Relaxed structures: ZnSe

In strained ZnSe, one Se atom in 16 was replaced by P, I or Bi. All runs used one cell of 32 atoms, in which the atoms and the lattice normal to the strained plane relaxed.

P substituting for Se in ZnSe (I-4m2), under -1% of biaxial strain in the (001) plane, 1 in 16, relaxed in PBE (GPAW):
{"group": "I-42m", "cell": {"a": 11.348, "c": 11.499}, "sites": [["P", "2a", 0, 0, 0], ["Se", "2b", 0, 0, 0.5], ["Se", "4c", 0, 0.5, 0], ["Se", "8i", 0.2493, 0.2493, 0.001], ["Se", "16j", 0.0011, 0.2492, 0.2492], ["Zn", "8i", 0.1175, 0.1175, 0.1177], ["Zn", "8i", 0.1253, 0.1253, 0.626], ["Zn", "16j", 0.1253, 0.3741, 0.8747]]}

I substituting for Se in ZnSe (I-4m2), under -1% of biaxial strain in the (001) plane, 1 in 16, relaxed in PBE (GPAW):
{"group": "I-42m", "cell": {"a": 11.348, "c": 11.877}, "sites": [["I", "2a", 0, 0, 0], ["Se", "2b", 0, 0, 0.5], ["Se", "4c", 0, 0.5, 0], ["Se", "8i", 0.2483, 0.2483, 0.499], ["Se", "16j", 0.0017, 0.2525, 0.7475], ["Zn", "8i", 0.1238, 0.1238, 0.6238], ["Zn", "8i", 0.1417, 0.1417, 0.1418], ["Zn", "16j", 0.1236, 0.3758, 0.8765]]}

Bi substituting for Se in ZnSe (I-4m2), under -1% of biaxial strain in the (001) plane, 1 in 16, relaxed in PBE (GPAW):
{"group": "I-42m", "cell": {"a": 11.348, "c": 11.754}, "sites": [["Bi", "2a", 0, 0, 0], ["Se", "2b", 0, 0, 0.5], ["Se", "4c", 0, 0.5, 0], ["Se", "8i", 0.2483, 0.2483, 0.5], ["Se", "16j", 0.0005, 0.2531, 0.7466], ["Zn", "8i", 0.124, 0.124, 0.6247], ["Zn", "8i", 0.1318, 0.1318, 0.1344], ["Zn", "16j", 0.1234, 0.3744, 0.8767]]}
